Relaxed structures from a DFT study of Bi on Al's site in AlN (P63mc)

They can include metastable forms, forms that only their symmetry keeps from distorting, and reference structures, such as a clean host or a free molecule. Many lattices were held, and may come from another functional.

A supercell with the defect (35 Al, 1 Bi and 36 N atoms, charge +2), relaxed in r2SCAN:
72
Lattice="9.3154 0 0 4.6577 8.0673 0 0 0 9.952" pbc="T T T"
Al 3.178 1.809 0.027
Al 6.135 1.809 0.027
Bi 9.315 1.792 0.002
Al 4.657 4.482 0.009
Al 7.711 4.537 0.027
Al 10.918 4.538 0.027
Al 6.232 7.098 0.027
Al 12.397 7.099 0.027
Al 9.315 7.171 0.011
N 3.096 1.79 1.909
N 6.218 1.79 1.91
N 4.657 4.482 1.899
N 7.769 4.476 1.909
N 10.861 4.476 1.909
N 6.208 7.179 1.91
N 9.315 7.171 1.902
N 12.422 7.179 1.91
N 9.315 1.793 2.116
Al 4.657 0.888 2.506
Al 3.11 3.589 2.508
Al 6.203 3.589 2.508
Al 4.657 6.267 2.508
Al 7.769 6.278 2.506
Al 10.86 6.278 2.506
Al 1.614 0.86 2.588
Al 7.699 0.86 2.588
Al 9.315 3.658 2.588
N 4.657 0.894 4.39
N 3.108 3.587 4.393
N 6.206 3.587 4.393
N 4.657 6.271 4.393
N 7.764 6.275 4.39
N 10.866 6.275 4.39
N 1.558 0.893 4.453
N 7.756 0.893 4.453
N 9.315 3.592 4.453
Al 3.126 1.805 4.989
Al 6.188 1.805 4.988
Al 9.315 1.793 5.01
Al 4.657 4.482 4.99
Al 7.74 4.494 4.989
Al 10.889 4.494 4.989
Al 6.209 7.146 4.989
Al 12.42 7.146 4.989
Al 9.315 7.171 4.984
N 3.121 1.803 6.876
N 6.193 1.803 6.876
N 9.315 1.793 6.941
N 4.657 4.482 6.891
N 7.745 4.491 6.876
N 10.884 4.491 6.876
N 6.209 7.152 6.876
N 9.315 7.171 6.882
N 12.421 7.152 6.876
Al 1.593 0.873 7.364
Al 7.721 0.873 7.364
Al 9.315 3.632 7.364
Al 4.657 0.893 7.459
Al 3.11 3.589 7.465
Al 6.204 3.588 7.465
Al 4.657 6.268 7.465
Al 7.765 6.276 7.459
Al 10.864 6.276 7.459
N 1.71 0.805 9.297
N 7.603 0.805 9.297
N 9.315 3.768 9.296
N 4.657 0.886 9.361
N 3.097 3.581 9.376
N 6.217 3.581 9.376
N 4.657 6.283 9.376
N 7.771 6.279 9.361
N 10.858 6.28 9.361

A supercell with the defect (95 Al, 1 Bi and 96 N atoms, charge +2), relaxed in r2SCAN:
192
Lattice="12.4205 0 0 6.2102 10.7565 0 0 0 14.928" pbc="T T T"
Al 3.201 1.808 0.02
Al 6.211 1.794 0.005
Al 9.221 1.809 0.02
Al 4.667 4.487 0.005
Al 7.752 4.488 0.005
Al 10.804 4.557 0.021
Al 14.034 4.557 0.02
Al 6.21 7.158 0.005
Al 9.313 7.17 0.006
Al 12.421 7.185 0.005
Al 15.527 7.171 0.005
Al 7.796 9.767 0.021
Al 17.046 9.77 0.02
Al 10.88 9.854 0.005
Al 13.963 9.854 0.005
N 3.098 1.79 1.904
N 6.21 1.793 1.901
N 9.322 1.79 1.904
N 4.653 4.479 1.901
N 7.766 4.479 1.901
N 10.872 4.477 1.905
N 13.967 4.477 1.904
N 6.209 7.175 1.901
N 9.314 7.17 1.902
N 12.42 7.168 1.903
N 15.526 7.17 1.902
N 7.761 9.866 1.905
N 10.866 9.861 1.903
N 13.975 9.861 1.903
N 17.079 9.866 1.904
N 12.42 1.792 2.102
Al 4.669 0.891 2.507
Al 7.751 0.892 2.507
Al 3.11 3.588 2.514
Al 6.21 3.587 2.499
Al 9.309 3.589 2.514
Al 4.659 6.273 2.499
Al 7.761 6.274 2.499
Al 10.866 6.288 2.507
Al 13.975 6.287 2.507
Al 6.21 8.957 2.515
Al 9.326 8.956 2.507
Al 12.421 8.964 2.498
Al 15.516 8.956 2.507
Al 1.618 0.858 2.583
Al 10.803 0.859 2.582
Al 12.42 3.662 2.583
N 1.558 0.893 4.44
N 4.656 0.898 4.397
N 7.766 0.899 4.397
N 10.863 0.894 4.44
N 3.102 3.584 4.403
N 6.21 3.586 4.391
N 9.319 3.584 4.404
N 12.421 3.592 4.44
N 4.658 6.275 4.391
N 7.763 6.275 4.391
N 10.868 6.272 4.397
N 13.974 6.272 4.397
N 6.211 8.968 4.404
N 9.313 8.965 4.397
N 12.421 8.964 4.391
N 15.529 8.965 4.397
Al 3.117 1.797 5.016
Al 6.21 1.796 4.989
Al 9.303 1.797 5.016
Al 12.42 1.793 5.028
Al 4.661 4.484 4.989
Al 7.758 4.484 4.989
Al 10.857 4.49 5.016
Al 13.983 4.49 5.016
Al 6.21 7.166 4.989
Al 9.313 7.169 4.99
Al 12.42 7.173 4.99
Al 15.528 7.169 4.989
Al 7.765 9.847 5.016
Al 17.076 9.847 5.016
Al 10.87 9.859 4.99
Al 13.971 9.859 4.99
N 3.106 1.793 6.904
N 6.21 1.793 6.882
N 9.314 1.793 6.904
N 12.42 1.792 6.915
N 4.659 4.482 6.882
N 7.761 4.482 6.882
N 10.866 4.482 6.904
N 13.973 4.482 6.904
N 6.21 7.169 6.882
N 9.314 7.17 6.882
N 12.42 7.171 6.882
N 15.526 7.17 6.882
N 7.763 9.858 6.904
N 10.868 9.859 6.882
N 13.972 9.859 6.882
N 17.077 9.858 6.904
Al 1.556 0.894 7.49
Al 4.664 0.893 7.474
Al 7.756 0.893 7.474
Al 10.864 0.894 7.49
Al 3.113 3.59 7.478
Al 6.21 3.586 7.472
Al 9.307 3.59 7.478
Al 12.42 3.59 7.49
Al 4.658 6.274 7.472
Al 7.762 6.274 7.472
Al 10.868 6.282 7.474
Al 13.973 6.282 7.474
Al 6.21 8.955 7.478
Al 9.322 8.96 7.474
Al 12.421 8.964 7.471
Al 15.519 8.96 7.474
N 1.554 0.896 9.398
N 4.664 0.893 9.368
N 7.758 0.893 9.368
N 10.867 0.896 9.399
N 3.112 3.59 9.371
N 6.211 3.586 9.37
N 9.309 3.59 9.371
N 12.421 3.587 9.398
N 4.659 6.275 9.37
N 7.763 6.275 9.37
N 10.869 6.282 9.368
N 13.973 6.282 9.368
N 6.211 8.956 9.371
N 9.322 8.961 9.368
N 12.421 8.964 9.368
N 15.52 8.961 9.368
Al 3.123 1.799 9.938
Al 9.297 1.799 9.938
Al 10.853 4.494 9.938
Al 13.988 4.494 9.938
Al 7.766 9.841 9.938
Al 17.075 9.841 9.938
Al 6.21 1.795 9.951
Al 12.421 1.793 9.953
Al 4.663 4.485 9.956
Al 7.757 4.485 9.956
Al 6.21 7.164 9.956
Al 9.313 7.17 9.951
Al 12.421 7.175 9.952
Al 15.527 7.17 9.951
Al 10.872 9.858 9.952
Al 13.97 9.858 9.952
N 3.124 1.8 11.84
N 9.296 1.801 11.84
N 10.85 4.495 11.839
N 13.989 4.494 11.84
N 7.765 9.838 11.839
N 17.076 9.839 11.84
N 6.21 1.796 11.851
N 12.421 1.793 11.91
N 4.66 4.483 11.859
N 7.759 4.483 11.859
N 6.21 7.167 11.859
N 9.311 7.168 11.851
N 12.42 7.172 11.854
N 15.529 7.169 11.851
N 10.868 9.859 11.854
N 13.972 9.86 11.854
Al 1.598 0.869 12.329
Al 10.823 0.87 12.33
Al 12.42 3.639 12.329
Al 4.672 0.893 12.429
Al 7.749 0.893 12.429
Al 3.113 3.59 12.428
Al 6.21 3.586 12.438
Al 9.307 3.591 12.428
Al 4.658 6.274 12.438
Al 7.762 6.274 12.438
Al 10.864 6.289 12.428
Al 13.977 6.289 12.429
Al 6.21 8.954 12.428
Al 9.325 8.953 12.428
Al 12.421 8.964 12.438
Al 15.516 8.954 12.429
N 1.72 0.796 14.267
N 10.705 0.802 14.267
N 4.68 0.888 14.334
N 7.743 0.889 14.334
N 3.097 3.581 14.343
N 6.21 3.583 14.343
N 9.323 3.582 14.343
N 12.418 3.782 14.267
N 4.655 6.276 14.343
N 7.765 6.276 14.343
N 10.866 6.299 14.333
N 13.977 6.299 14.333
N 9.335 8.95 14.333
N 6.211 8.972 14.343
N 12.422 8.965 14.34
N 15.508 8.951 14.334
Bi 12.423 1.795 14.915

A supercell with the defect (35 Al, 1 Bi and 36 N atoms, charge +2), relaxed in HSE06 with r2SCAN's correction to the forces for the k-mesh:
72
Lattice="9.3133 0 0 4.6567 8.0656 0 0 0 9.9491" pbc="T T T"
Al 3.178 1.809 0.023
Al 6.135 1.809 0.023
Al 4.657 4.481 0.005
Al 7.711 4.536 0.022
Al 10.917 4.536 0.023
Al 6.232 7.098 0.023
Al 12.395 7.098 0.023
Al 9.313 7.169 0.008
N 3.093 1.788 1.905
N 6.215 1.788 1.905
N 4.654 4.479 1.894
N 7.765 4.472 1.905
N 10.857 4.473 1.905
N 6.204 7.176 1.905
N 9.311 7.167 1.899
N 12.417 7.176 1.905
N 9.311 1.79 2.094
Al 4.656 0.888 2.502
Al 3.111 3.588 2.503
Al 6.203 3.588 2.503
Al 4.657 6.266 2.503
Al 7.768 6.277 2.501
Al 10.859 6.277 2.502
Al 1.614 0.86 2.582
Al 7.699 0.86 2.582
Al 9.313 3.656 2.582
N 1.56 0.895 4.446
N 4.659 0.897 4.385
N 7.758 0.895 4.447
N 3.11 3.589 4.388
N 6.208 3.589 4.388
N 9.316 3.593 4.447
N 4.659 6.272 4.388
N 7.765 6.276 4.385
N 10.867 6.276 4.385
Al 3.126 1.805 4.983
Al 6.188 1.805 4.983
Al 9.313 1.793 5.003
Al 4.657 4.481 4.984
Al 7.74 4.493 4.983
Al 10.887 4.493 4.983
Al 6.209 7.145 4.983
Al 12.418 7.145 4.983
Al 9.313 7.17 4.979
N 3.117 1.8 6.871
N 6.191 1.8 6.871
N 9.311 1.79 6.934
N 4.654 4.479 6.886
N 7.742 4.487 6.871
N 10.879 4.487 6.871
N 6.206 7.149 6.871
N 12.416 7.149 6.871
N 9.311 7.167 6.877
Al 1.592 0.873 7.359
Al 7.721 0.873 7.359
Al 9.313 3.63 7.359
Al 4.656 0.892 7.453
Al 3.11 3.588 7.459
Al 6.203 3.588 7.459
Al 4.656 6.267 7.459
Al 7.764 6.275 7.454
Al 10.862 6.275 7.453
N 1.701 0.815 9.296
N 7.616 0.813 9.296
N 9.317 3.755 9.296
N 4.659 0.888 9.355
N 3.1 3.583 9.37
N 6.219 3.582 9.37
N 4.659 6.285 9.37
N 7.772 6.28 9.355
N 10.859 6.28 9.355
Bi 9.313 1.792 9.948

A supercell with the defect (35 Al, 1 Bi and 36 N atoms, charge +2), relaxed in PBEsol with r2SCAN's correction to the forces for the k-mesh:
72
Lattice="9.3391 0 0 4.6695 8.0879 0 0 0 9.9644" pbc="T T T"
Al 3.187 1.815 0.023
Al 6.153 1.815 0.023
Al 4.67 4.493 0.003
Al 7.731 4.548 0.023
Al 10.947 4.549 0.023
Al 6.248 7.117 0.023
Al 12.431 7.117 0.023
Al 9.339 7.19 0.007
N 3.102 1.792 1.909
N 6.232 1.793 1.909
N 4.667 4.491 1.898
N 7.786 4.485 1.909
N 10.887 4.485 1.909
N 6.221 7.195 1.91
N 9.336 7.187 1.902
N 12.452 7.195 1.909
N 9.336 1.795 2.118
Al 4.669 0.89 2.504
Al 3.119 3.598 2.506
Al 6.219 3.598 2.506
Al 4.669 6.283 2.506
Al 7.789 6.294 2.504
Al 10.888 6.294 2.504
Al 1.619 0.862 2.588
Al 7.719 0.862 2.588
Al 9.339 3.667 2.588
N 4.672 0.899 4.392
N 3.119 3.599 4.396
N 6.225 3.599 4.396
N 4.672 6.289 4.396
N 7.787 6.294 4.392
N 10.896 6.294 4.392
N 1.565 0.898 4.459
N 7.779 0.898 4.458
N 9.342 3.604 4.459
Al 3.136 1.811 4.99
Al 6.204 1.811 4.99
Al 9.339 1.798 5.012
Al 4.67 4.494 4.992
Al 7.76 4.506 4.99
Al 10.919 4.506 4.99
Al 6.226 7.164 4.99
Al 9.339 7.19 4.985
Al 12.453 7.164 4.99
N 3.127 1.806 6.882
N 6.206 1.806 6.881
N 9.336 1.795 6.947
N 4.667 4.491 6.897
N 7.761 4.5 6.881
N 10.911 4.5 6.882
N 6.222 7.166 6.882
N 9.336 7.187 6.887
N 12.45 7.166 6.882
Al 1.596 0.875 7.367
Al 7.742 0.875 7.367
Al 9.339 3.641 7.367
Al 4.669 0.895 7.464
Al 3.118 3.598 7.471
Al 6.22 3.597 7.471
Al 4.669 6.284 7.471
Al 7.785 6.292 7.463
Al 10.892 6.292 7.464
N 1.719 0.808 9.303
N 7.626 0.809 9.303
N 9.342 3.782 9.303
N 4.672 0.89 9.369
N 3.108 3.593 9.384
N 6.236 3.593 9.384
N 4.672 6.301 9.384
N 7.795 6.298 9.369
N 10.889 6.299 9.369
Bi 9.34 1.798 9.963
